Relaxed structures: Sc2IrAg

One point defect at a time was put into Sc2IrAg: Sc vacancy; Ag-on-Sc antisite; Ag vacancy. The perfect cell has 32 atoms. Its lattice was held, and the atoms relaxed.

A neutral Sc vacancy in Sc2IrAg (Fm-3m), 32-atom cell, relaxed in r2SCAN:
{"group": "F-43m", "cell": {"a": 13.198}, "sites": [["Ag", "16e", 0.1207, 0.1207, 0.8793], ["Ag", "16e", 0.1224, 0.1224, 0.3776], ["Ir", "16e", 0.1248, 0.1248, 0.6248], ["Ir", "16e", 0.1294, 0.1294, 0.1294], ["Sc", "4b", 0, 0, 0.5], ["Sc", "4c", 0.25, 0.25, 0.25], ["Sc", "4d", 0.25, 0.25, 0.75], ["Sc", "24f", 0, 0, 0.2448], ["Sc", "24g", 0.0006, 0.25, 0.25]]}

A neutral Sc vacancy in Sc2IrAg (Fm-3m), 32-atom cell, relaxed in PBEsol:
{"group": "F-43m", "cell": {"a": 13.092}, "sites": [["Ag", "16e", 0.1198, 0.1198, 0.8802], ["Ag", "16e", 0.1227, 0.1227, 0.3773], ["Ir", "16e", 0.1247, 0.1247, 0.6247], ["Ir", "16e", 0.1291, 0.1291, 0.1291], ["Sc", "4b", 0, 0, 0.5], ["Sc", "4c", 0.25, 0.25, 0.25], ["Sc", "4d", 0.25, 0.25, 0.75], ["Sc", "24f", 0, 0, 0.2453], ["Sc", "24g", 0.0004, 0.25, 0.25]]}

A neutral Ag-on-Sc antisite in Sc2IrAg (Fm-3m), 32-atom cell, relaxed in r2SCAN:
{"group": "F-43m", "cell": {"a": 13.198}, "sites": [["Ag", "4a", 0, 0, 0], ["Ag", "16e", 0.1218, 0.1218, 0.3782], ["Ag", "16e", 0.1257, 0.1257, 0.8743], ["Ir", "16e", 0.125, 0.125, 0.625], ["Ir", "16e", 0.1293, 0.1293, 0.1293], ["Sc", "4b", 0, 0, 0.5], ["Sc", "4c", 0.25, 0.25, 0.25], ["Sc", "4d", 0.25, 0.25, 0.75], ["Sc", "24f", 0, 0, 0.2442], ["Sc", "24g", 0.0026, 0.25, 0.25]]}

A neutral Ag-on-Sc antisite in Sc2IrAg (Fm-3m), 32-atom cell, relaxed in PBEsol:
{"group": "F-43m", "cell": {"a": 13.092}, "sites": [["Ag", "4a", 0, 0, 0], ["Ag", "16e", 0.1219, 0.1219, 0.3781], ["Ag", "16e", 0.1258, 0.1258, 0.8742], ["Ir", "16e", 0.125, 0.125, 0.625], ["Ir", "16e", 0.1292, 0.1292, 0.1292], ["Sc", "4b", 0, 0, 0.5], ["Sc", "4c", 0.25, 0.25, 0.25], ["Sc", "4d", 0.25, 0.25, 0.75], ["Sc", "24f", 0, 0, 0.2438], ["Sc", "24g", 0.0027, 0.25, 0.25]]}

A neutral Ag vacancy in Sc2IrAg (Fm-3m), 32-atom cell, relaxed in r2SCAN:
{"group": "Fm-3m", "cell": {"a": 13.198}, "sites": [["Ag", "4a", 0, 0, 0], ["Ag", "24d", 0, 0.25, 0.25], ["Ir", "8c", 0.25, 0.25, 0.25], ["Ir", "24e", 0, 0, 0.2486], ["Sc", "32f", 0.1208, 0.1208, 0.3792], ["Sc", "32f", 0.1261, 0.1261, 0.1261]]}

A neutral Ag vacancy in Sc2IrAg (Fm-3m), 32-atom cell, relaxed in PBEsol:
{"group": "Fm-3m", "cell": {"a": 13.092}, "sites": [["Ag", "4a", 0, 0, 0], ["Ag", "24d", 0, 0.25, 0.25], ["Ir", "8c", 0.25, 0.25, 0.25], ["Ir", "24e", 0, 0, 0.2481], ["Sc", "32f", 0.1207, 0.1207, 0.3793], ["Sc", "32f", 0.1261, 0.1261, 0.1261]]}
